Ce3ZrO8 (P4/mmm)

The starting structure is Materials Project mp-1226831.

PBEsol: plane-wave DFT (VASP), gave the structure
HSE06: hybrid DFT (our DFT code), at the PBEsol geometry
PBE+U+D3(BJ)-ATM: plane-wave DFT (our DFT code; an effective U of 4.5 eV on Ce f (orthogonalised atomic orbitals)), relaxed for itself

Computing times, on virtual CPUs of a shared Intel Xeon (Granite Rapids) server
Method | k-points | One run
PBEsol (VASP) | 7×7×3 | not given
PBE+U+D3(BJ)-ATM (our DFT code) | 7×7×3 | 37 s on 1 CPU
r2SCAN (our DFT code) | 7×7×3 | 34 s on 1 CPU
HSE06 (our DFT code) | 4×4×2 | 3 min on 1 CPU
One run is the wall time to compute the 12-atom cell from scratch, at fixed geometry with those k-points, plus any analysis of its bands, orbitals and charges, which differs between methods.

A machine-learned potential finds that this structure, once disturbed, distorts and gains at least 23 meV per atom.

Band gap (eV): PBEsol gives 1.92, HSE06 gives 3.60, PBE+U+D3(BJ)-ATM gives 2.26
Formation energy (eV/atom): PBEsol gives −3.517
Volume per atom (Å³): PBEsol gives 12.52, PBE+U+D3(BJ)-ATM gives 12.82

In PBEsol the gap is indirect; the valence edge is mainly O p; the conduction edge is mainly Ce f.

A sample of this composition has been made, with a cell that fits Fm-3m (Summer et al., 2023).

At 0 K, the machine-learned potential SevenNet-l3i5 finds it unstable, with imaginary vibration in a supercell of 48 atoms (down to 212i cm⁻¹).

The crystal is tetragonal (P4/mmm). Its primitive cell in POSCAR format:
Ce3ZrO8
1.0
3.7532 0 0
0 3.7532 0
0 0 10.6654
O Zr Ce
8 1 3
Direct
0 0.5 0.3841
0 0.5 0.872
0.5 0 0.3841
0.5 0 0.872
0.5 0 0.128
0.5 0 0.6159
0 0.5 0.128
0 0.5 0.6159
0 0 0.5
0.5 0.5 0.2557
0.5 0.5 0.7443
0 0 0

Ce has 8 O at 2.32 Å; Zr has 8 O at 2.25 Å.